Orthorhombic La2ZnSn from first principles

La2ZnSn was derived from La2ZnIn (Pmm2) by replacing In by Sn.

Our DFT code relaxed the cell in r2SCAN, with our DFT code's soft PAW datasets, plane waves to 500 eV, Gaussian smearing of 0.1 eV. A copy was also relaxed with the hybrid HSE06 (our DFT code).

Computing times, on virtual CPUs of a shared AMD EPYC server
Method | k-points | One run
r2SCAN (our DFT code) | 9×7×6 | 49 s on 1 CPU
r2SCAN+rVV10 (our DFT code) | 9×7×6 | 30 s on 1 CPU
HSE06 (our DFT code) | 7×6×5 | 92 s on 2 CPUs
One run is the wall time to compute the 4-atom cell from scratch, at fixed geometry with those k-points, plus any analysis of its bands, orbitals and charges, which differs between methods.

A machine-learned potential finds that this structure, once disturbed, distorts and gains at least 18 meV per atom. The relaxed crystal lies within 0.1 Å of the higher symmetry P4/mmm. In a test of crystals so near a higher symmetry, about one in twenty had stopped over 1 meV per atom short of its minimum. Relaxed with PBEsol (VASP) in place of PBEsol (our DFT code), this cell has proportions that differ by 7%, so its geometry is uncertain. The plasma energy is the unscreened one, from the bands' slopes on the Fermi surface, which was sampled on a fine grid of its own, and not on the k-mesh. It is not the plasmon's energy, which is shifted by transitions between bands. Among metals that have been measured, Drude fits to optical data mostly come within 10% of such values for simple and noble metals. They are up to about 40% lower for transition metals and their compounds, and lower still for strongly correlated ones. The mean over directions is a root mean square. The product ρλ of resistivity and mean free path follows from the Fermi surface alone, which was sampled on a fine grid of its own, and not on the k-mesh. It assumes one mean free path λ for all electrons, and gives neither ρ nor λ by itself. The smaller it is, the less resistivity a thin film's or wire's surfaces add. As a guide to real films it is rough: among metals that have been measured, fits to resistivity against thickness match it for some, and are larger for most, at times tenfold. The mean over directions is a harmonic one. HSE06 tends to make a metal's bands too wide and its moments too large, so a GGA is often nearer to measurement.

The crystal is orthorhombic (Pmm2). Its primitive cell in JSON:
{"lattice_angstrom": [[4.1603, 0.0, 0.0], [0.0, 5.2698, 0.0], [0.0, 0.0, 5.2732]], "species": ["Zn", "Sn", "La", "La"], "fractional": [[0.5, 0.0, 0.4849], [0.5, 0.5, 0.9815], [0.0, 0.0, 0.9846], [0.0, 0.5, 0.4822]]}

At 0 K, PBEsol in our DFT code finds a vibration that is very soft or unstable, though HSE06 finds no imaginary vibration at the zone centre.

Method | Formation energy (eV/atom) | Volume per atom (Å³) | Drude plasma energy (mean over directions), in eV | Resistivity times mean free path, ρλ (mean over directions), in 10⁻¹⁶ Ω m²
r2SCAN | −0.597 | 28.90 | 2.93 | 24.5
HSE06 | −0.615 | 28.88 | n/a | n/a

It has no band gap in r2SCAN, and the states at the Fermi level are mainly La d. It has none in HSE06 either. In VASP, PBEsol gives a volume per atom of 26.69 Å³ (while in our DFT code it gives 27.53 Å³). SOGGA in the program VASP disagrees on the volume per atom, giving 26.14 Å³. MS0 in the program VASP has no result, as its relaxation didn't settle in 14 steps. The machine-learned potential PET-MAD-S 1.6 has no result, as it relaxes the crystal to another structure.